Relaxed structures: Li2BiNbO6

Biaxial strain was applied to Li2BiNbO6 in the (0001) plane. Positive strain is tensile. Indices refer to the conventional cell of the ordered crystal (R-3). The atoms and the rest of the lattice relaxed, so that the only stress is the imposed one.

Li2BiNbO6 (R-3), -1% biaxial strain in the (0001) plane, relaxed in PBE (VASP):
{"group": "R-3", "cell": {"a": 5.213, "c": 14.589}, "sites": [["Bi", "3a", 0, 0, 0], ["Li", "6c", 0, 0, 0.2123], ["Nb", "3b", 0, 0, 0.5], ["O", "18f", 0.003, 0.637, 0.243]]}

Li2BiNbO6 (R-3), -0.5% biaxial strain in the (0001) plane, relaxed in PBE (VASP):
{"group": "R-3", "cell": {"a": 5.24, "c": 14.528}, "sites": [["Bi", "3a", 0, 0, 0], ["Li", "6c", 0, 0, 0.2141], ["Nb", "3b", 0, 0, 0.5], ["O", "18f", 0.0035, 0.3672, 0.2431]]}

Li2BiNbO6 (R-3), +0.5% biaxial strain in the (0001) plane, relaxed in PBE (VASP):
{"group": "R-3", "cell": {"a": 5.292, "c": 14.401}, "sites": [["Bi", "3a", 0, 0, 0], ["Li", "6c", 0, 0, 0.2179], ["Nb", "3b", 0, 0, 0.5], ["O", "18f", 0.0047, 0.6353, 0.2434]]}

Li2BiNbO6 (R-3), +1% biaxial strain in the (0001) plane, relaxed in PBE (VASP):
{"group": "R-3", "cell": {"a": 5.319, "c": 14.336}, "sites": [["Bi", "3a", 0, 0, 0], ["Li", "6c", 0, 0, 0.22], ["Nb", "3b", 0, 0, 0.5], ["O", "18f", 0.0053, 0.6348, 0.2436]]}

Li2BiNbO6 (R-3), +1% biaxial strain in the (0001) plane, other dimensions held, relaxed in PBE (VASP):
{"group": "R-3", "cell": {"a": 5.319, "c": 14.462}, "sites": [["Bi", "3a", 0, 0, 0], ["Li", "6c", 0, 0, 0.218], ["Nb", "3b", 0, 0, 0.5], ["O", "18f", 0.0047, 0.6335, 0.2432]]}
